Relaxed structures: InScO3

One point defect at a time was put into InScO3: O vacancy (4-fold site); O vacancy (3-fold site). The perfect cell has 30 atoms. Its lattice was held, and the atoms relaxed.

A neutral O vacancy (4-fold site) in InScO3 (P63/mmc), 30-atom cell, relaxed in PBEsol (VASP):
{"group": "P31m", "cell": {"a": 5.943, "c": 12.536}, "sites": [["In", "3c", 0, 0.6631, 0.9975], ["In", "3c", 0, 0.6735, 0.4985], ["O", "1a", 0, 0, 0.0786], ["O", "2b", "1/3", "2/3", 0.0833], ["O", "2b", "1/3", "2/3", 0.4171], ["O", "3c", 0, 0.3329, 0.9193], ["O", "3c", 0, 0.3426, 0.5832], ["O", "3c", 0, 0.6683, 0.7536], ["O", "3c", 0, 0.6719, 0.2526], ["Sc", "1a", 0, 0, 0.237], ["Sc", "2b", "1/3", "2/3", 0.2522], ["Sc", "3c", 0, 0.3342, 0.749]]}
